Relaxed structures: Sc2Pt3Si2

Films of Sc2Pt3Si2 with (010) faces were cut to different thicknesses. Each has the bulk's composition, and bare surfaces. The in-plane lattice was held at the bulk's, and all atoms relaxed.

Sc2Pt3Si2 (Pbam), relaxed in PBE (VASP):
{"group": "Pbam", "cell": {"a": 6.415, "b": 8.741, "c": 4.068}, "sites": [["Pt", "2a", 0, 0, 0], ["Pt", "4h", 0.1907, 0.4131, 0.5], ["Sc", "4g", 0.1096, 0.6699, 0], ["Si", "4h", 0.0749, 0.1503, 0.5]]}

The (010) surface of Sc2Pt3Si2 (Pbam), 4.4 Å film, relaxed in PBE (VASP):
7
Lattice="4.0678 0 0 0 6.4144 0 0 0 15.9713" pbc="T T F"
Si 2.034 0.259 6.553
Sc 0 2.534 6.671
Pt 2.034 4.441 7.475
Pt 0 0 7.986
Pt 2.034 1.974 8.497
Sc 0 3.88 9.3
Si 2.034 6.155 9.419

The (010) surface of Sc2Pt3Si2 (Pbam), 8.7 Å film, relaxed in PBE (VASP):
14
Lattice="4.0678 0 0 0 6.4144 0 0 0 20.3419" pbc="T T F"
Si 2.034 0.382 6.572
Sc 0 2.551 6.702
Pt 2.034 4.396 7.398
Pt 0 0.032 7.994
Pt 2.034 1.965 8.792
Si 2.034 5.985 9.288
Sc 0 3.932 9.505
Sc 0 0.725 10.837
Si 2.034 2.778 11.054
Pt 2.034 5.173 11.55
Pt 0 3.239 12.348
Pt 2.034 1.189 12.944
Sc 0 5.758 13.64
Si 2.034 3.589 13.77

The (010) surface of Sc2Pt3Si2 (Pbam), 13.1 Å film, relaxed in PBE (VASP):
21
Lattice="4.0678 0 0 0 6.4144 0 0 0 24.7125" pbc="T T F"
Si 2.034 0.344 6.578
Sc 0 2.532 6.706
Pt 2.034 4.374 7.402
Pt 0 0.018 7.996
Pt 2.034 1.947 8.789
Si 2.034 5.973 9.293
Sc 0 3.919 9.489
Sc 0 0.693 10.861
Si 2.034 2.717 11.051
Pt 2.034 5.198 11.59
Pt 0 3.207 12.356
Pt 2.034 1.217 13.123
Si 2.034 3.698 13.661
Sc 0 5.721 13.851
Sc 0 2.495 15.224
Si 2.034 0.441 15.42
Pt 2.034 4.467 15.923
Pt 0 6.397 16.716
Pt 2.034 2.04 17.31
Sc 0 3.882 18.006
Si 2.034 6.07 18.134
